Monoclinic InGaAl2P2Sb2 from first principles

InGaAl2P2Sb2 was modelled from InAlPSb (P2221; itself made from AlP by substitution) by replacing 50% of the In by Ga in an ordered pattern.

Structure relaxed by HSE06 in our DFT code. Relaxed separately: r2SCAN (our DFT code) and PBEsol+D3(BJ)+SOC (our DFT code).

Computing times, on virtual CPUs of a shared AMD EPYC server
Method | k-points | One run
HSE06 (our DFT code) | 4×4×4 | 99 s on 2 CPUs
r2SCAN (our DFT code) | 4×4×4 | 57 s on 1 CPU
PBEsol+D3(BJ)+SOC (our DFT code) | 4×4×4 | 68 s on 1 CPU
revTPSS (VASP) | 4×4×4 | not given
TASK (VASP) | 4×4×4 | not given
DD-r2SCANH (our DFT code) | 3×3×3 | 72 s on 1 CPU
One run is the wall time to compute the 8-atom cell from scratch, at fixed geometry with those k-points, plus any analysis of its bands, orbitals and charges, which differs between methods. One run of DD-r2SCANH (our DFT code) leaves out the run for its permittivity.

The formation energy's elemental references include orthorhombic P.

data_InGaAl2P2Sb2
_symmetry_space_group_name_H-M 'P2'
_symmetry_Int_Tables_number 3
_cell_length_a 5.89
_cell_length_b 5.934
_cell_length_c 5.91
_cell_angle_alpha 90
_cell_angle_beta 90.36
_cell_angle_gamma 90
loop_
_atom_site_label
_atom_site_fract_x
_atom_site_fract_y
_atom_site_fract_z
Al1 0 0.2802 0
Al2 0 0.7192 0.5
P1 0.2414 0.4918 0.2601
Ga1 0.5 0.2707 0.5
In1 0.5 0.7265 0
Sb1 0.238 0.0099 0.7418

At 0 K, HSE06 finds no imaginary vibration at the zone centre. Its HSE06 energy of mixing from InAlPSb and GaAlPSb in the P2221 structure is +6 meV/atom.

Property | Method and value
Band gap (eV) | HSE06 gives 0.95, r2SCAN gives 0.67, PBEsol+D3(BJ)+SOC gives 0.27
Formation energy (eV/atom) | HSE06 gives −0.338, r2SCAN gives −0.342, PBEsol+D3(BJ)+SOC gives −0.139
Volume per atom (Å³) | HSE06 gives 25.82, r2SCAN gives 25.86, PBEsol+D3(BJ)+SOC gives 24.82
Bulk modulus (GPa) | PBEsol+D3(BJ)+SOC gives 67

In HSE06 the gap is direct.